Relaxed structures: Zr7C3N4

In Zr7C3N4, one C atom in 9 (site 2 of 3) was replaced by B or Si. All runs used one cell of 42 atoms, in which the atoms and the lattice relaxed.

Zr7C3N4 (Cm), relaxed in HISS:
{"group": "Cm", "cell": {"a": 5.649, "b": 3.264, "c": 18.724, "beta": 95.79}, "sites": [["C", "2a", 0.0014, 0, 0.004], ["C", "2a", 0.285, 0, 0.8549], ["C", "2a", 0.3565, 0.5, 0.5697], ["N", "2a", 0.071, 0.5, 0.713], ["N", "2a", 0.1418, 0, 0.4253], ["N", "2a", 0.2156, 0.5, 0.1469], ["N", "2a", 0.4287, 0, 0.2861], ["Zr", "2a", 0.0725, 0, 0.2172], ["Zr", "2a", 0.1432, 0.5, 0.9297], ["Zr", "2a", 0.2133, 0, 0.6399], ["Zr", "2a", 0.2851, 0.5, 0.3555], ["Zr", "2a", 0.3577, 0, 0.0723], ["Zr", "2a", 0.4287, 0.5, 0.7866], ["Zr", "2a", 0.4995, 0, 0.4988]]}

B substituting for C (site 2 of 3) in Zr7C3N4 (Cm), 1 in 9, relaxed in r2SCAN:
42
Lattice="4.9338 -2.8478 -0.0006 4.9344 2.8489 -0.0012 1.6414 0.9476 18.7951" pbc="T T T"
Zr 4.934 -0.949 1.314
Zr 3.29 1.899 1.314
Zr 6.579 1.9 1.313
C 1.646 0.949 2.712
C 4.933 0.949 2.711
C 8.223 0.952 2.711
Zr 3.289 0 4.002
Zr 6.579 0.001 3.999
Zr 4.934 2.849 3.999
N 4.932 -0.948 5.367
N 3.289 1.898 5.367
N 6.58 1.9 5.366
Zr 6.561 -1.891 6.744
Zr 8.221 0.931 6.743
Zr 4.947 0.958 6.744
B 3.288 -0.001 8.088
C 6.577 0 8.086
C 4.933 2.848 8.086
Zr 4.951 -0.959 9.432
Zr 8.223 -0.929 9.432
Zr 6.561 1.889 9.432
N 1.643 0.948 10.827
N 4.931 0.948 10.826
N 8.221 0.949 10.825
Zr 3.286 -0.001 12.125
Zr 6.576 -0.001 12.128
Zr 4.932 2.847 12.128
N 4.931 -0.95 13.428
N 3.287 1.898 13.428
N 6.576 1.898 13.428
Zr 1.642 0.948 14.726
Zr 4.932 0.948 14.725
Zr 8.221 0.949 14.725
N 3.286 -0.002 16.039
N 6.576 -0.001 16.039
N 4.932 2.847 16.039
Zr 4.931 -0.951 17.435
Zr 3.286 1.898 17.435
Zr 6.575 1.897 17.435
C 1.642 0.947 18.718
C 4.931 0.948 18.718
C 8.22 0.949 18.717

B substituting for C (site 2 of 3) in Zr7C3N4 (Cm), 1 in 9, relaxed in PBEsol:
42
Lattice="4.8951 -2.8254 -0.0008 4.8958 2.8266 -0.0016 1.6274 0.9396 18.6344" pbc="T T T"
Zr 4.895 -0.941 1.302
Zr 3.264 1.884 1.302
Zr 6.528 1.885 1.301
C 1.633 0.941 2.684
C 4.894 0.942 2.683
C 8.159 0.945 2.682
Zr 3.264 0 3.975
Zr 6.527 0.001 3.971
Zr 4.896 2.826 3.971
N 4.893 -0.941 5.322
N 3.263 1.882 5.322
N 6.528 1.885 5.321
Zr 6.504 -1.873 6.678
Zr 8.156 0.918 6.678
Zr 4.913 0.953 6.678
B 3.261 -0.001 8.018
C 6.525 -0.001 8.016
C 4.894 2.826 8.016
Zr 4.916 -0.955 9.363
Zr 8.158 -0.916 9.362
Zr 6.504 1.871 9.362
N 1.63 0.939 10.725
N 4.89 0.939 10.724
N 8.156 0.943 10.723
Zr 3.26 -0.002 12.02
Zr 6.523 -0.001 12.023
Zr 4.892 2.824 12.023
N 4.892 -0.943 13.313
N 3.261 1.882 13.313
N 6.524 1.883 13.312
Zr 1.629 0.94 14.601
Zr 4.892 0.941 14.601
Zr 8.156 0.941 14.6
N 3.26 -0.002 15.908
N 6.524 -0.001 15.908
N 4.892 2.825 15.908
Zr 4.891 -0.944 17.276
Zr 3.259 1.882 17.276
Zr 6.523 1.882 17.275
C 1.628 0.94 18.564
C 4.892 0.94 18.564
C 8.155 0.941 18.563

B substituting for C (site 2 of 3) in Zr7C3N4 (Cm), 1 in 9, relaxed in HSE06:
42
Lattice="4.9092 -2.8337 -0.0005 4.9098 2.8347 -0.0011 1.6335 0.9431 18.7073" pbc="T T T"
Zr 4.909 -0.944 1.308
Zr 3.273 1.89 1.308
Zr 6.546 1.89 1.308
C 1.638 0.944 2.699
C 4.908 0.944 2.698
C 8.183 0.947 2.698
Zr 3.273 0 3.983
Zr 6.546 0.001 3.98
Zr 4.91 2.835 3.98
N 4.908 -0.943 5.342
N 3.273 1.888 5.342
N 6.547 1.891 5.341
Zr 6.528 -1.881 6.712
Zr 8.18 0.926 6.711
Zr 4.923 0.953 6.712
C 6.545 0 8.049
C 4.909 2.834 8.049
B 3.272 0 8.05
Zr 4.928 -0.955 9.389
Zr 8.182 -0.923 9.389
Zr 6.528 1.88 9.389
N 1.635 0.943 10.774
N 4.906 0.943 10.774
N 8.18 0.945 10.773
Zr 3.27 -0.001 12.07
Zr 6.543 -0.001 12.073
Zr 4.907 2.833 12.073
N 4.907 -0.945 13.365
N 3.271 1.888 13.365
N 6.544 1.889 13.364
Zr 1.634 0.943 14.655
Zr 4.907 0.944 14.655
Zr 8.18 0.944 14.654
N 3.27 -0.002 15.965
N 6.543 -0.001 15.966
N 4.907 2.833 15.966
Zr 4.907 -0.946 17.354
Zr 8.179 -0.945 17.353
Zr 6.543 1.888 17.353
C 1.634 0.943 18.631
C 4.907 0.944 18.631
C 8.179 0.944 18.63

B substituting for C (site 2 of 3) in Zr7C3N4 (Cm), 1 in 9, relaxed in HISS:
42
Lattice="4.9022 -2.8301 -0.0002 4.9023 2.8303 -0.0004 1.6331 0.9429 18.6834" pbc="T T T"
Zr 4.902 -0.943 1.308
Zr 3.268 1.887 1.308
Zr 6.537 1.887 1.307
C 1.636 0.943 2.697
C 4.901 0.943 2.697
C 8.17 0.945 2.697
Zr 3.268 0 3.976
Zr 6.536 0 3.973
Zr 4.902 2.83 3.973
N 4.902 -0.942 5.334
N 3.269 1.886 5.334
N 6.537 1.887 5.334
Zr 6.521 -1.879 6.706
Zr 8.169 0.927 6.706
Zr 4.915 0.951 6.706
B 3.268 0 8.041
C 6.536 0 8.04
C 4.902 2.83 8.04
Zr 4.919 -0.953 9.373
Zr 8.171 -0.924 9.373
Zr 6.52 1.878 9.373
N 1.633 0.942 10.764
N 4.901 0.943 10.764
N 8.169 0.943 10.764
Zr 3.267 -0.001 12.055
Zr 6.535 -0.001 12.057
Zr 4.901 2.83 12.057
N 4.901 -0.943 13.348
N 3.268 1.886 13.348
N 6.535 1.886 13.348
Zr 1.633 0.943 14.637
Zr 4.901 0.943 14.637
Zr 8.169 0.943 14.636
N 3.267 -0.001 15.943
N 6.535 0 15.944
N 4.901 2.829 15.944
Zr 4.902 -0.944 17.336
Zr 8.17 -0.943 17.336
Zr 6.536 1.886 17.336
C 1.633 0.942 18.605
C 4.901 0.943 18.605
C 8.169 0.943 18.604

Si substituting for C (site 2 of 3) in Zr7C3N4 (Cm), 1 in 9, relaxed in r2SCAN:
42
Lattice="4.9649 -2.8676 0.0001 4.964 2.866 0.0001 1.6551 0.9556 18.885" pbc="T T T"
Zr 4.963 -0.956 1.296
Zr 3.309 1.909 1.296
Zr 6.621 1.911 1.295
C 1.656 0.955 2.69
C 4.963 0.954 2.69
C 8.274 0.955 2.69
Zr 3.309 -0.001 3.994
Zr 6.619 -0.002 3.956
Zr 9.928 -0.002 3.956
N 4.963 -0.955 5.338
N 3.31 1.908 5.338
N 6.621 1.912 5.338
Zr 6.511 -1.849 6.703
Zr 8.275 0.829 6.704
Zr 5.074 1.018 6.704
Si 3.31 0 8.139
C 6.62 -0.001 8.122
C 4.964 2.866 8.122
Zr 5.083 -1.025 9.559
Zr 8.274 -0.82 9.559
Zr 6.5 1.842 9.559
N 1.661 0.952 10.941
N 4.958 0.951 10.941
N 8.274 0.961 10.941
Zr 3.309 -0.001 12.195
Zr 6.619 -0.002 12.252
Zr 4.963 2.866 12.252
N 4.959 -0.952 13.531
N 3.31 1.903 13.531
N 6.625 1.914 13.53
Zr 1.66 0.953 14.818
Zr 4.959 0.952 14.818
Zr 8.275 0.96 14.818
N 3.309 -0.001 16.127
N 6.619 -0.001 16.124
N 4.964 2.866 16.124
Zr 4.965 -0.956 17.516
Zr 3.31 1.911 17.516
Zr 6.622 1.912 17.516
C 1.655 0.955 18.792
C 4.965 0.955 18.795
C 8.274 0.954 18.792

Si substituting for C (site 2 of 3) in Zr7C3N4 (Cm), 1 in 9, relaxed in PBEsol:
42
Lattice="4.9252 -2.8439 -0.0002 4.9249 2.8434 -0.0004 1.6406 0.9472 18.7254" pbc="T T T"
Zr 4.924 -0.948 1.284
Zr 3.283 1.894 1.284
Zr 6.568 1.896 1.283
C 1.642 0.948 2.661
C 4.924 0.947 2.661
C 8.209 0.948 2.66
Zr 6.566 -0.001 3.929
Zr 9.849 -0.001 3.928
Zr 3.282 -0.001 3.964
N 4.917 -0.943 5.293
N 3.284 1.886 5.293
N 6.575 1.9 5.293
Zr 6.456 -1.832 6.635
Zr 8.208 0.819 6.635
Zr 5.036 1.012 6.635
Si 3.283 0 8.067
C 6.567 0 8.054
C 4.925 2.843 8.054
Zr 5.042 -1.016 9.49
Zr 8.208 -0.813 9.49
Zr 6.448 1.827 9.49
N 1.652 0.941 10.839
N 4.914 0.941 10.839
N 8.207 0.96 10.839
Zr 3.282 -0.001 12.098
Zr 6.566 -0.001 12.147
Zr 4.924 2.843 12.147
N 4.919 -0.945 13.417
N 3.283 1.889 13.417
N 6.57 1.897 13.417
Zr 1.645 0.945 14.695
Zr 4.92 0.944 14.696
Zr 8.207 0.952 14.695
N 3.282 -0.001 15.996
N 6.565 0 15.995
N 4.924 2.842 15.995
Zr 4.925 -0.949 17.359
Zr 3.283 1.895 17.359
Zr 6.567 1.896 17.359
C 1.64 0.947 18.64
C 4.924 0.947 18.642
C 8.207 0.947 18.639

Si substituting for C (site 2 of 3) in Zr7C3N4 (Cm), 1 in 9, relaxed in HSE06:
42
Lattice="4.9406 -2.8541 0.0003 4.9391 2.8516 0.0005 1.6479 0.9514 18.7931" pbc="T T T"
Zr 4.939 -0.951 1.29
Zr 3.293 1.9 1.29
Zr 6.588 1.901 1.289
C 4.938 0.949 2.677
C 8.234 0.949 2.677
C 1.647 0.951 2.676
Zr 6.586 -0.003 3.938
Zr 9.879 -0.002 3.938
Zr 3.293 -0.001 3.976
N 4.938 -0.951 5.313
N 3.293 1.899 5.313
N 6.589 1.902 5.313
Zr 6.479 -1.839 6.671
Zr 8.234 0.823 6.671
Zr 5.05 1.013 6.671
Si 3.294 -0.001 8.099
C 6.587 -0.001 8.083
C 4.94 2.852 8.083
Zr 5.058 -1.021 9.515
Zr 8.233 -0.817 9.515
Zr 6.468 1.832 9.515
N 1.654 0.948 10.884
N 4.934 0.947 10.885
N 8.234 0.957 10.884
Zr 3.293 -0.001 12.137
Zr 6.587 -0.002 12.194
Zr 4.94 2.852 12.194
N 4.935 -0.948 13.464
N 3.294 1.894 13.464
N 6.593 1.905 13.464
Zr 1.653 0.949 14.743
Zr 4.936 0.948 14.744
Zr 8.235 0.956 14.744
N 6.588 -0.001 16.048
N 4.941 2.853 16.048
N 3.294 -0.001 16.05
Zr 4.942 -0.951 17.43
Zr 3.295 1.902 17.43
Zr 6.59 1.902 17.43
C 8.234 0.95 18.702
C 1.648 0.951 18.701
C 4.942 0.951 18.704

Si substituting for C (site 2 of 3) in Zr7C3N4 (Cm), 1 in 9, relaxed in HISS:
42
Lattice="4.9329 -2.85 0.0003 4.9311 2.847 0.0007 1.6457 0.9501 18.7699" pbc="T T T"
Zr 4.931 -0.95 1.289
Zr 3.287 1.896 1.289
Zr 6.577 1.898 1.288
C 1.645 0.95 2.676
C 4.93 0.947 2.677
C 8.221 0.948 2.676
Zr 6.576 -0.003 3.932
Zr 4.93 2.847 3.932
Zr 3.288 -0.001 3.97
N 4.933 -0.951 5.306
N 3.288 1.898 5.306
N 6.577 1.898 5.306
Zr 6.471 -1.838 6.667
Zr 8.222 0.824 6.667
Zr 5.041 1.011 6.668
Si 3.289 -0.001 8.09
C 6.577 -0.002 8.073
C 4.932 2.848 8.073
Zr 5.049 -1.019 9.498
Zr 8.22 -0.817 9.498
Zr 6.459 1.83 9.498
N 1.649 0.947 10.873
N 4.928 0.946 10.875
N 8.221 0.952 10.874
Zr 3.288 -0.001 12.121
Zr 6.577 -0.002 12.177
Zr 4.932 2.848 12.177
N 4.927 -0.947 13.447
N 3.289 1.891 13.447
N 6.583 1.902 13.447
Zr 1.651 0.948 14.725
Zr 4.929 0.947 14.725
Zr 8.222 0.954 14.726
N 3.289 0 16.029
N 6.578 -0.001 16.026
N 9.866 -0.001 16.027
Zr 4.935 -0.95 17.412
Zr 3.29 1.9 17.412
Zr 6.579 1.899 17.412
C 4.934 0.949 18.679
C 8.222 0.948 18.677
C 1.645 0.95 18.676
